Relaxed structures: Nb2CN

In Nb2CN, one C atom in 6 (site 1 of 3) was replaced by B, O or P. All runs used one cell of 24 atoms, in which the atoms and the lattice relaxed.

Nb2CN (Pm), relaxed in PBEsol (Quantum ESPRESSO):
{"group": "Pm", "cell": {"a": 4.41, "b": 4.412, "c": 6.989, "beta": 108.39}, "sites": [["C", "1a", 0.6669, 0, 0.3336], ["C", "1a", 0.9991, 0, 0.9983], ["C", "1b", 0.5009, 0.5, 0.0018], ["N", "1a", 0.3344, 0, 0.6686], ["N", "1b", 0.1661, 0.5, 0.3322], ["N", "1b", 0.8327, 0.5, 0.6655], ["Nb", "1a", 0.1649, 0, 0.3298], ["Nb", "1a", 0.5036, 0, 0.0069], ["Nb", "1a", 0.8319, 0, 0.6636], ["Nb", "1b", 0.3377, 0.5, 0.6753], ["Nb", "1b", 0.6637, 0.5, 0.3278], ["Nb", "1b", 0.9982, 0.5, 0.9965]]}

B substituting for C (site 1 of 3) in Nb2CN (Pm), 1 in 6, relaxed in PBEsol (Quantum ESPRESSO):
24
Lattice="-4.4213 4.4207 0.0003 4.4213 4.4207 0.0003 0 -2.2108 -6.6472" pbc="T T T"
Nb 0 0.02 -6.614
C -2.211 4.42 -6.638
Nb 0 4.402 -6.609
C 2.211 4.42 -6.638
Nb 0 2.207 -4.454
Nb -2.216 4.422 -4.474
Nb 2.216 4.422 -4.474
C 0 0.001 -4.445
N -2.208 2.213 -4.434
N 2.208 2.213 -4.434
C 0 4.42 -4.427
Nb 0 6.634 -4.422
Nb 0 0.004 -2.252
Nb -2.222 2.2 -2.154
N 0 2.217 -2.212
Nb 2.222 2.2 -2.154
N -2.21 4.41 -2.225
Nb 0 4.431 -2.233
N 2.21 4.41 -2.225
N 0 6.637 -2.19
B 0 0.001 -0.008
Nb -2.193 4.421 -0.018
C 0 4.421 -0.006
Nb 2.193 4.421 -0.018

O substituting for C (site 1 of 3) in Nb2CN (Pm), 1 in 6, relaxed in PBEsol (Quantum ESPRESSO):
24
Lattice="-4.4003 4.433 -0.0178 4.4003 4.433 -0.0178 0 -2.1896 -6.6368" pbc="T T T"
C -2.202 4.453 -6.662
C 2.202 4.453 -6.662
O 0 6.659 -6.667
Nb 0 0.105 -6.574
C 0 0.006 -4.462
Nb -2.181 4.467 -4.516
C 0 4.453 -4.482
Nb 2.181 4.467 -4.516
Nb 0 2.243 -4.448
N -2.212 2.252 -4.438
N 2.212 2.252 -4.438
Nb 0 6.647 -4.281
Nb 0 0.115 -2.394
Nb 0 4.537 -2.276
N 0 2.304 -2.232
N -2.22 4.36 -2.235
N 2.22 4.36 -2.235
N 0 6.791 -2.181
Nb -2.201 2.137 -2.146
Nb 2.201 2.137 -2.146
Nb -2.08 4.423 -0.02
C 0 4.41 -0.045
Nb 2.08 4.423 -0.02
Nb 0 6.531 -0.031

P substituting for C (site 1 of 3) in Nb2CN (Pm), 1 in 6, relaxed in PBEsol (Quantum ESPRESSO):
24
Lattice="-4.4979 4.4619 0.0216 4.492 4.4559 -0.0204 0.0331 -2.2304 -6.712" pbc="T T T"
C 2.255 0 -6.715
P 4.504 2.234 -6.73
Nb 0.011 4.304 -6.672
C 2.252 4.458 -6.72
Nb 0.01 0.159 -6.623
C 0.016 0.008 -4.535
N -2.185 2.228 -4.462
N 2.263 2.225 -4.472
Nb 0.005 2.25 -4.489
Nb 2.25 4.434 -4.529
Nb -2.223 4.482 -4.532
C 0.018 4.451 -4.468
Nb 0.14 6.665 -4.284
Nb 0.097 -0.024 -2.441
N -0.062 2.228 -2.28
Nb 0.075 4.471 -2.275
N 2.309 4.454 -2.27
Nb -2.37 2.224 -2.187
N -2.185 4.461 -2.25
N -0.125 6.694 -2.153
Nb 2.158 2.232 -2.15
Nb -2.102 4.453 -0.015
C -0.027 4.458 -0.036
Nb 2.058 4.462 -0.048
